Trigonal NiGeO3 from first principles

The starting structure is a calculated one from the Alexandria database (agm002171971).

How was it computed?
Structure relaxed by HSE06 in our DFT code. Also run on that structure: r2SCAN+rVV10 (our DFT code). Relaxed separately: r2SCAN (our DFT code) and the machine-learned potential PET-OMat-S.

Computing times, on virtual CPUs of a shared AMD EPYC server
Method | k-points | One run
HSE06 (our DFT code) | 6×6×6 | 66 s on 6 CPUs
HSE06 (VASP) | 3×3×3 | not given
r2SCAN (our DFT code) | 6×6×6 | 53 s on 1 CPU
r2SCAN+rVV10 (our DFT code) | 6×6×6 | 36 s on 1 CPU
HSE03 (our DFT code) | 3×3×3 | 45 s on 1 CPU
PET-OMat-S | n/a | under 1 s on 1 CPU
PBEsol+DMFT (w2dynamics) | 8×8×8 | not given
One run is the wall time to compute the 10-atom cell from scratch, at fixed geometry with those k-points, plus any analysis of its bands, orbitals and charges, which differs between methods. Semilocal runs correct the energies, forces and stresses of HSE06 (VASP) for a coarse k-mesh, and a single run's time leaves them out. DMFT's k-points and times are for primitive cells, which can have fewer atoms, and one run covers its bands and all the iterations of its loop.

Bulk NiGeO3 was computed with parallel spins. At its relaxed geometry under PBEsol, the lower of two antiparallel starts ends within 15 meV per magnetic atom, so the true order is left open.

Where are the atoms?
data_NiGeO3
_symmetry_space_group_name_H-M 'R-3'
_symmetry_Int_Tables_number 148
_cell_length_a 4.919
_cell_length_b 4.919
_cell_length_c 13.728
_cell_angle_alpha 90
_cell_angle_beta 90
_cell_angle_gamma 120
loop_
_atom_site_label
_atom_site_fract_x
_atom_site_fract_y
_atom_site_fract_z
O1 0.0219 0.3149 0.2566
Ni1 0 0 0.145
Ge1 0 0 0.3466

Ni has 6 O at 2.02 to 2.14 Å; Ge has 6 O at 1.86 to 1.94 Å.

What is known of its stability?
At 0 K, PBEsol in our DFT code finds no imaginary vibration at the zone centre.

What does the calculation predict?
Band gap (eV): HSE06 gives 4.68, r2SCAN gives 2.67, r2SCAN+rVV10 gives 2.65
Formation energy (eV/atom): HSE06 gives −1.636, r2SCAN gives −1.566
Spin moment per atom (μB): HSE06 gives 0.40, r2SCAN gives 0.40, r2SCAN+rVV10 gives 0.40
Volume per atom (Å³): HSE06 gives 9.59, r2SCAN gives 9.59, PET-OMat-S gives 9.97
Bulk modulus (GPa): PET-OMat-S gives 182
Harmonic-mean electron mass (m_e): r2SCAN gives 1.654

In HSE06 the conduction edge is mainly O s, Ge s and Ni s. PBEsol in our DFT code disagrees on the band gap, giving 0.99 eV. Dynamical mean-field theory (PBEsol+DMFT in w2dynamics; U = 8.9 eV and J = 0.93 eV on Ni d; a static U of 8 eV on O p) describes the paramagnet at 600 K. Such results depend on U and J, and a gap is typically 0.6 eV off. The paramagnet is an insulator, whose gap is set by a wide band with few states. It has a gap of about 4.8 eV and unscreened d moments of up to 1.9 μB.